Relaxed structures: Rb3AuSn4

Films of Rb3AuSn4 with (100) faces were cut to different thicknesses. Each has the bulk's composition, and bare surfaces. The in-plane lattice was held at the bulk's, and all atoms relaxed.

Rb3AuSn4 (Pmmn), relaxed in HSE06:
{"group": "Pmmn", "origin": 2, "cell": {"a": 7.297, "b": 13.331, "c": 6.642}, "sites": [["Au", "2b", 0.25, 0.75, 0.1883], ["Rb", "2a", 0.25, 0.25, 0.9401], ["Rb", "4e", 0.25, 0.0075, 0.332], ["Sn", "4e", 0.25, 0.6339, 0.8347], ["Sn", "4f", 0.0366, 0.75, 0.5424]]}

The (100) surface of Rb3AuSn4 (Pmmn), 7.1 Å film, relaxed in HSE06:
16
Lattice="13.3382 0 0 0 6.6423 0 0 0 19.6808" pbc="T T F"
Sn 6.669 3.745 6.845
Rb 3.403 2.335 7.949
Rb 9.935 2.335 7.949
Rb 0 6.15 8.064
Au 6.669 1.392 8.413
Sn 5.125 5.661 8.383
Sn 8.213 5.661 8.383
Sn 0 2.885 9.682
Sn 6.669 3.758 9.998
Sn 1.544 0.981 11.298
Sn 11.794 0.981 11.298
Au 0 5.25 11.268
Rb 6.669 0.493 11.617
Rb 3.266 4.307 11.732
Rb 10.072 4.307 11.732
Sn 0 2.897 12.836

The (100) surface of Rb3AuSn4 (Pmmn), 7.1 Å film, relaxed in PBEsol:
16
Lattice="13.1143 0 0 0 6.5692 0 0 0 19.6808" pbc="T T F"
Sn 6.557 3.711 6.9
Rb 3.348 2.324 7.965
Rb 9.767 2.324 7.965
Rb 0 6.078 8.059
Sn 5.009 5.625 8.442
Sn 8.105 5.625 8.442
Au 6.557 1.391 8.468
Sn 0 2.849 9.637
Sn 6.557 3.721 10.044
Sn 1.548 0.945 11.239
Sn 11.566 0.945 11.239
Au 0 5.178 11.213
Rb 6.557 0.491 11.622
Rb 3.209 4.245 11.716
Rb 9.905 4.245 11.716
Sn 0 2.858 12.78

The (100) surface of Rb3AuSn4 (Pmmn), 7.1 Å film, relaxed in r2SCAN:
16
Lattice="13.21 0 0 0 6.623 0 0 0 19.6808" pbc="T T F"
Sn 6.605 3.716 6.81
Rb 3.358 2.319 7.946
Rb 9.852 2.319 7.946
Rb 0 6.136 8.095
Sn 5.058 5.641 8.349
Sn 8.152 5.641 8.349
Au 6.605 1.379 8.393
Sn 0 2.887 9.717
Sn 6.605 3.736 9.964
Sn 1.547 0.982 11.332
Sn 11.663 0.982 11.332
Au 0 5.244 11.288
Rb 6.605 0.487 11.586
Rb 3.247 4.304 11.735
Rb 9.963 4.304 11.735
Sn 0 2.907 12.871

The (100) surface of Rb3AuSn4 (Pmmn), 10.6 Å film, relaxed in HSE06:
24
Lattice="13.3382 0 0 0 6.6423 0 0 0 23.2148" pbc="T T F"
Sn 6.669 3.701 6.383
Rb 3.479 2.321 7.738
Rb 9.859 2.321 7.738
Au 6.669 1.321 8.012
Sn 5.137 5.598 7.99
Sn 8.201 5.598 7.99
Rb 0 6.14 8.339
Sn 6.669 3.655 9.563
Sn 0 2.865 10.067
Rb 6.669 0.435 11.607
Sn 1.583 0.957 11.607
Sn 11.756 0.957 11.607
Rb 3.585 4.348 11.607
Rb 9.753 4.348 11.607
Au 0 5.241 11.607
Sn 0 2.865 13.148
Sn 6.669 3.655 13.652
Rb 0 6.14 14.876
Au 6.669 1.321 15.203
Sn 5.137 5.598 15.225
Sn 8.201 5.598 15.225
Rb 3.479 2.321 15.477
Rb 9.859 2.321 15.477
Sn 6.669 3.701 16.831

The (100) surface of Rb3AuSn4 (Pmmn), 10.6 Å film, relaxed in PBEsol:
24
Lattice="13.1143 0 0 0 6.5692 0 0 0 23.2148" pbc="T T F"
Sn 6.557 3.641 6.49
Rb 3.403 2.297 7.859
Rb 9.711 2.297 7.859
Au 6.557 1.312 8.112
Sn 5.029 5.542 8.1
Sn 8.086 5.542 8.1
Rb 0 6.085 8.385
Sn 6.557 3.604 9.681
Sn 0 2.849 10.068
Rb 6.557 0.4 11.607
Sn 1.585 0.938 11.607
Sn 11.529 0.938 11.607
Rb 3.474 4.301 11.607
Rb 9.641 4.301 11.607
Au 0 5.19 11.607
Sn 0 2.849 13.147
Sn 6.557 3.604 13.534
Rb 0 6.085 14.83
Au 6.557 1.312 15.103
Sn 5.029 5.542 15.115
Sn 8.086 5.542 15.115
Rb 3.403 2.297 15.356
Rb 9.711 2.297 15.356
Sn 6.557 3.641 16.725

The (100) surface of Rb3AuSn4 (Pmmn), 10.6 Å film, relaxed in r2SCAN:
24
Lattice="13.21 0 0 0 6.623 0 0 0 23.2148" pbc="T T F"
Sn 6.605 3.677 6.394
Rb 3.421 2.306 7.766
Rb 9.789 2.306 7.766
Au 6.605 1.315 8.027
Sn 5.07 5.583 8.008
Sn 8.14 5.583 8.008
Rb 0 6.13 8.339
Sn 6.605 3.632 9.575
Sn 0 2.875 10.064
Rb 6.605 0.426 11.607
Sn 1.585 0.96 11.607
Sn 11.625 0.96 11.607
Rb 3.533 4.339 11.607
Rb 9.677 4.339 11.607
Au 0 5.241 11.607
Sn 0 2.875 13.151
Sn 6.605 3.632 13.64
Rb 0 6.13 14.876
Au 6.605 1.315 15.187
Sn 5.07 5.583 15.206
Sn 8.14 5.583 15.206
Rb 3.421 2.306 15.449
Rb 9.789 2.306 15.449
Sn 6.605 3.677 16.821

The (100) surface of Rb3AuSn4 (Pmmn), 14.1 Å film, relaxed in HSE06:
32
Lattice="13.3382 0 0 0 6.6423 0 0 0 26.7489" pbc="T T F"
Sn 6.669 3.762 6.559
Rb 3.439 2.388 7.833
Rb 9.899 2.388 7.833
Sn 5.135 5.679 8.129
Sn 8.203 5.679 8.129
Au 6.669 1.401 8.189
Rb 0 6.251 8.168
Sn 6.669 3.75 9.726
Sn 0 2.995 9.832
Sn 1.554 1.109 11.445
Sn 11.784 1.109 11.445
Au 0 5.383 11.42
Rb 6.669 0.454 11.613
Rb 3.458 4.473 11.59
Rb 9.88 4.473 11.59
Sn 0 3.054 12.963
Sn 6.669 3.588 13.785
Rb 0 6.189 15.136
Rb 3.211 2.17 15.159
Rb 10.127 2.17 15.159
Au 6.669 1.26 15.328
Sn 5.115 5.533 15.304
Sn 8.223 5.533 15.304
Sn 6.669 3.648 16.917
Sn 0 2.892 17.023
Rb 6.669 0.391 18.58
Sn 1.534 0.964 18.62
Sn 11.805 0.964 18.62
Au 0 5.242 18.56
Rb 3.23 4.254 18.916
Rb 10.108 4.254 18.916
Sn 0 2.88 20.189

The (100) surface of Rb3AuSn4 (Pmmn), 14.1 Å film, relaxed in PBEsol:
32
Lattice="13.1143 0 0 0 6.5692 0 0 0 26.7489" pbc="T T F"
Sn 6.557 3.705 6.734
Rb 3.368 2.37 7.995
Rb 9.746 2.37 7.995
Sn 5.024 5.627 8.301
Sn 8.091 5.627 8.301
Rb 0 6.202 8.28
Au 6.557 1.39 8.36
Sn 0 2.987 9.895
Sn 6.557 3.704 9.901
Sn 1.55 1.104 11.51
Sn 11.564 1.104 11.51
Au 0 5.33 11.478
Rb 6.557 0.406 11.703
Rb 3.362 4.438 11.663
Rb 9.752 4.438 11.663
Sn 0 3.043 13.052
Sn 6.557 3.526 13.697
Rb 0 6.163 15.046
Rb 3.195 2.131 15.086
Rb 9.919 2.131 15.086
Sn 5.007 5.465 15.239
Sn 8.108 5.465 15.239
Au 6.557 1.239 15.271
Sn 0 2.865 16.848
Sn 6.557 3.582 16.854
Sn 1.533 0.942 18.448
Sn 11.581 0.942 18.448
Au 0 5.18 18.389
Rb 6.557 0.367 18.469
Rb 3.189 4.199 18.754
Rb 9.925 4.199 18.754
Sn 0 2.864 20.015

The (100) surface of Rb3AuSn4 (Pmmn), 14.1 Å film, relaxed in r2SCAN:
32
Lattice="13.21 0 0 0 6.623 0 0 0 26.7489" pbc="T T F"
Sn 6.605 3.738 6.557
Rb 3.387 2.374 7.845
Rb 9.823 2.374 7.845
Sn 5.067 5.664 8.129
Sn 8.143 5.664 8.129
Au 6.605 1.392 8.198
Rb 0 6.234 8.188
Sn 6.605 3.731 9.721
Sn 0 2.995 9.85
Au 0 5.376 11.433
Sn 1.557 1.107 11.467
Sn 11.653 1.107 11.467
Rb 6.605 0.444 11.615
Rb 3.421 4.461 11.602
Rb 9.789 4.461 11.602
Sn 0 3.061 12.983
Sn 6.605 3.562 13.766
Rb 3.184 2.162 15.147
Rb 10.026 2.162 15.147
Rb 0 6.179 15.134
Au 6.605 1.247 15.315
Sn 5.048 5.516 15.282
Sn 8.162 5.516 15.282
Sn 6.605 3.628 16.899
Sn 0 2.892 17.028
Rb 6.605 0.389 18.56
Sn 1.538 0.959 18.62
Sn 11.672 0.959 18.62
Au 0 5.231 18.551
Rb 3.218 4.249 18.903
Rb 9.992 4.249 18.903
Sn 0 2.885 20.192

The (100) surface of Rb3AuSn4 (Pmmn), 17.7 Å film, relaxed in HSE06:
40
Lattice="13.3382 0 0 0 6.6423 0 0 0 30.2829" pbc="T T F"
Sn 6.669 3.704 6.34
Rb 3.455 2.331 7.693
Rb 9.883 2.331 7.693
Sn 5.137 5.609 7.931
Sn 8.201 5.609 7.931
Au 6.669 1.333 7.962
Rb 0 6.192 8.231
Sn 6.669 3.671 9.516
Sn 0 2.934 9.914
Rb 6.669 0.407 11.455
Sn 1.566 1.036 11.493
Sn 11.772 1.036 11.493
Rb 3.516 4.403 11.48
Rb 9.823 4.403 11.48
Au 0 5.325 11.506
Sn 0 2.974 13.01
Sn 6.669 3.565 13.572
Au 6.669 1.216 15.141
Rb 3.29 2.171 15.141
Rb 10.048 2.171 15.141
Sn 5.132 5.493 15.141
Sn 8.206 5.493 15.141
Rb 0 6.191 15.141
Sn 6.669 3.565 16.711
Sn 0 2.974 17.273
Rb 6.669 0.407 18.828
Sn 1.566 1.036 18.79
Sn 11.772 1.036 18.79
Rb 3.516 4.403 18.802
Rb 9.823 4.403 18.802
Au 0 5.325 18.777
Sn 0 2.934 20.369
Sn 6.669 3.671 20.767
Rb 0 6.192 22.051
Au 6.669 1.333 22.32
Sn 5.137 5.609 22.352
Sn 8.201 5.609 22.352
Rb 3.455 2.331 22.59
Rb 9.883 2.331 22.59
Sn 6.669 3.704 23.943

The (100) surface of Rb3AuSn4 (Pmmn), 17.7 Å film, relaxed in PBEsol:
40
Lattice="13.1143 0 0 0 6.5692 0 0 0 30.2829" pbc="T T F"
Sn 6.557 3.649 6.548
Rb 3.385 2.312 7.907
Rb 9.73 2.312 7.907
Sn 5.028 5.557 8.142
Sn 8.087 5.557 8.142
Au 6.557 1.326 8.166
Rb 0 6.135 8.391
Sn 6.557 3.622 9.731
Sn 0 2.917 10.028
Rb 6.557 0.368 11.582
Sn 1.565 1.02 11.606
Sn 11.549 1.02 11.606
Rb 3.419 4.358 11.598
Rb 9.695 4.358 11.598
Au 0 5.269 11.612
Sn 0 2.956 13.135
Sn 6.557 3.504 13.558
Au 6.557 1.199 15.141
Rb 3.251 2.133 15.141
Rb 9.864 2.133 15.141
Sn 5.024 5.426 15.141
Sn 8.09 5.426 15.141
Rb 0 6.158 15.141
Sn 6.557 3.504 16.725
Sn 0 2.956 17.148
Rb 6.557 0.368 18.701
Sn 1.565 1.02 18.677
Sn 11.549 1.02 18.677
Rb 3.419 4.358 18.685
Rb 9.695 4.358 18.685
Au 0 5.269 18.671
Sn 0 2.917 20.255
Sn 6.557 3.622 20.552
Rb 0 6.135 21.892
Au 6.557 1.326 22.117
Sn 5.028 5.557 22.141
Sn 8.087 5.557 22.141
Rb 3.385 2.312 22.376
Rb 9.73 2.312 22.376
Sn 6.557 3.649 23.735

The (100) surface of Rb3AuSn4 (Pmmn), 17.7 Å film, relaxed in r2SCAN:
40
Lattice="13.21 0 0 0 6.623 0 0 0 30.2829" pbc="T T F"
Sn 6.605 3.682 6.35
Rb 3.4 2.317 7.713
Rb 9.81 2.317 7.713
Sn 5.069 5.596 7.945
Sn 8.141 5.596 7.945
Au 6.605 1.327 7.98
Rb 0 6.176 8.237
Sn 6.605 3.651 9.523
Sn 0 2.936 9.919
Rb 6.605 0.4 11.468
Sn 1.569 1.035 11.503
Sn 11.641 1.035 11.503
Rb 3.472 4.392 11.494
Rb 9.738 4.392 11.494
Au 0 5.321 11.507
Sn 0 2.984 13.017
Sn 6.605 3.543 13.574
Au 6.605 1.205 15.141
Rb 3.249 2.161 15.141
Rb 9.961 2.161 15.141
Sn 5.063 5.478 15.141
Sn 8.147 5.478 15.141
Rb 0 6.181 15.141
Sn 6.605 3.543 16.709
Sn 0 2.984 17.266
Rb 6.605 0.4 18.815
Sn 1.569 1.035 18.78
Sn 11.641 1.035 18.78
Rb 3.472 4.392 18.789
Rb 9.738 4.392 18.789
Au 0 5.321 18.776
Sn 0 2.936 20.364
Sn 6.605 3.651 20.76
Rb 0 6.176 22.046
Au 6.605 1.327 22.302
Sn 5.069 5.596 22.338
Sn 8.141 5.596 22.338
Rb 3.4 2.317 22.57
Rb 9.81 2.317 22.57
Sn 6.605 3.682 23.932
